Relaxed structures: Ga4AlAs5

One point defect at a time was put into Ga4AlAs5: As vacancy (next to 4 Ga); Al-on-Ga antisite; Li interstitial. The perfect cell has 30 atoms. Its lattice was held, and the atoms relaxed.

A neutral As vacancy (next to 4 Ga) in Ga4AlAs5 (I-4), 30-atom cell, relaxed in PBEsol (GPAW):
{"group": "I-4", "cell": {"a": 8.996, "c": 17.067}, "sites": [["Al", "2a", 0, 0, 0], ["Al", "4e", 0, 0, 0.3303], ["As", "4f", 0, 0.5, 0.084], ["As", "8g", 0.0923, 0.2018, 0.5851], ["As", "8g", 0.0982, 0.2018, 0.9158], ["As", "8g", 0.1184, 0.1955, 0.2474], ["Ga", "8g", 0.0829, 0.6627, 0.8301], ["Ga", "8g", 0.0947, 0.7035, 0.1674], ["Ga", "8g", 0.1056, 0.7029, 0.4978]]}

A neutral Al-on-Ga antisite in Ga4AlAs5 (I-4), 30-atom cell, relaxed in PBEsol (GPAW):
30
Lattice="0 8.9955 0 8.9955 0 0 4.4978 -4.4978 -8.5333" pbc="T T T"
Al 10.795 -3.597 -8.531
Al 8.996 -0.001 -8.531
As 6.293 -3.6 -7.11
As 9.895 -1.8 -7.115
As 4.498 -0.001 -7.112
As 8.098 1.796 -7.114
As 11.696 3.603 -7.113
Ga 8.094 -2.698 -5.69
Ga 11.695 -0.899 -5.687
Ga 6.296 0.9 -5.688
Ga 9.896 2.699 -5.69
Al 4.497 4.495 -5.69
As 7.199 -0.898 -4.264
As 10.791 0.898 -4.265
As 5.396 2.702 -4.268
As 8.996 4.499 -4.267
As 3.6 6.292 -4.269
Al 8.995 0.002 -2.844
Ga 3.597 1.797 -2.846
Ga 7.198 3.598 -2.844
Ga 1.799 5.398 -2.842
Ga 5.396 7.197 -2.846
As 4.502 0.002 -1.42
As 8.094 1.794 -1.421
As 2.704 3.6 -1.42
As 6.293 5.396 -1.42
As 0.897 7.201 -1.424
Ga 0.901 2.699 -0.003
Ga 8.096 6.295 -0.001
Ga 2.7 8.096 0

A neutral Li interstitial in Ga4AlAs5 (I-4), 30-atom cell, relaxed in PBEsol (GPAW):
31
Lattice="0 8.9955 0 8.9955 0 0 4.4978 -4.4978 -8.5333" pbc="T T T"
Ga 10.83 -3.608 -8.445
Li 8.082 -2.725 -8.436
Ga 5.357 -1.784 -8.441
Al 9.008 0.04 -8.441
Ga 12.592 1.802 -8.443
Ga 7.186 3.553 -8.442
As 6.258 -3.617 -6.987
As 9.923 -1.773 -7.001
As 4.501 0.015 -7.02
As 8.1 1.794 -7.006
As 11.695 3.592 -7.018
Ga 8.098 -2.695 -5.552
Ga 11.735 -0.869 -5.567
Ga 6.296 0.9 -5.598
Ga 9.898 2.703 -5.601
Al 4.462 4.473 -5.575
As 7.205 -0.88 -4.168
As 10.776 0.904 -4.172
As 5.407 2.702 -4.181
As 8.992 4.484 -4.172
As 3.6 6.29 -4.182
Ga 3.6 1.799 -2.793
Ga 7.194 3.598 -2.751
Ga 1.772 5.439 -2.78
Ga 5.428 7.148 -2.787
Al 8.999 0.001 -2.749
As 4.516 -0.041 -1.362
As 8.099 1.796 -1.348
As 2.692 3.636 -1.347
As 6.306 5.389 -1.325
As 0.884 7.205 -1.332
